Tetragonal ZrTiLiIn from first principles

ZrTiLiIn was built from ZrTiCuIn (P4mm) by replacing Cu by Li.

How was it computed?
The geometry is from PBEsol (our DFT code, 420 eV cutoff) under symmetry constraints. Values from the machine-learned potential MACE-MPA-0 follow a separate relaxation.

Computing times, on virtual CPUs of a shared Intel Xeon server
Method | k-points | One run
PBEsol (our DFT code) | 13×13×5 | 39 s on 1 CPU
rSCAN (GPAW) | 13×13×5 | not given
HSE06 (our DFT code) | 11×11×4 | 2.8 min on 2 CPUs
HSEsol (our DFT code) | 11×11×4 | 2.6 min on 2 CPUs
RPA@r2SCAN (VASP) | n/a | not given
MACE-MPA-0 | n/a | under 1 s on 1 CPU
PBEsol+DMFT (w2dynamics) | 16×16×8 | not given
One run is the wall time to compute the 4-atom cell from scratch, at fixed geometry with those k-points, plus any analysis of its bands, orbitals and charges, which differs between methods. The RPA's time for a cell covers about twenty starts of its program, on the primitive cell and several k-meshes, which count as one run. DMFT's k-points and times are for primitive cells, which can have fewer atoms, and one run covers its bands and all the iterations of its loop.

The cell's proportions changed by 27% as it relaxed. The plasma energy is the unscreened one, from the bands' slopes on the Fermi surface, which was sampled on a fine grid of its own, and not on the k-mesh. It is not the plasmon's energy, which is shifted by transitions between bands. Among metals that have been measured, Drude fits to optical data mostly come within 10% of such values for simple and noble metals. They are up to about 40% lower for transition metals and their compounds, and lower still for strongly correlated ones. The mean over directions is a root mean square. The product ρλ of resistivity and mean free path follows from the Fermi surface alone, which was sampled on a fine grid of its own, and not on the k-mesh. It assumes one mean free path λ for all electrons, and gives neither ρ nor λ by itself. The smaller it is, the less resistivity a thin film's or wire's surfaces add. As a guide to real films it is rough: among metals that have been measured, fits to resistivity against thickness match it for some, and are larger for most, at times tenfold. The mean over directions is a harmonic one.

Where are the atoms?
data_ZrTiLiIn
_symmetry_space_group_name_H-M 'P4mm'
_symmetry_Int_Tables_number 99
_cell_length_a 3.311
_cell_length_b 3.311
_cell_length_c 6.678
_cell_angle_alpha 90
_cell_angle_beta 90
_cell_angle_gamma 90
loop_
_atom_site_label
_atom_site_fract_x
_atom_site_fract_y
_atom_site_fract_z
Ti1 0 0 0.4485
Li1 0.5 0.5 0.2462
Zr1 0 0 0.9941
In1 0.5 0.5 0.7033

What does the calculation predict?
Property | Method and value
Formation energy (eV/atom) | PBEsol gives 0.040, MACE-MPA-0 gives 0.058
Volume per atom (Å³) | PBEsol gives 18.31, MACE-MPA-0 gives 18.74
Drude plasma energy (mean over directions), in eV | PBEsol gives 2.02
Resistivity times mean free path, ρλ (mean over directions), in 10⁻¹⁶ Ω m² | PBEsol gives 38.0

It has no band gap in PBEsol, and the states at the Fermi level are mainly Ti d and Zr d. It has none in HSE06 or HSEsol either. Dynamical mean-field theory (PBEsol+DMFT in w2dynamics; U = 3.7 eV and J = 0.57 eV on Ti d) describes the paramagnet at 600 K. Such results depend on U and J. The paramagnet is a Fermi liquid. It has a mass enhancement of 1.2 and no large unscreened d moment.

What is known of its stability?
At 0 K, PBEsol finds no imaginary vibration in a supercell of 128 atoms, though MACE-MPA-0 finds a vibration that is very soft or unstable. In PBEsol it is unstable against its elements. The RPA's numerical error is about 5 meV per atom in a crystal with a clear gap and 15 in one without, or at times three times that, so it doesn't resolve smaller differences. In RPA@r2SCAN (VASP), at the PBEsol geometry and so with some strain energy, this crystal's formation energy from the elements is 0.021 eV/atom.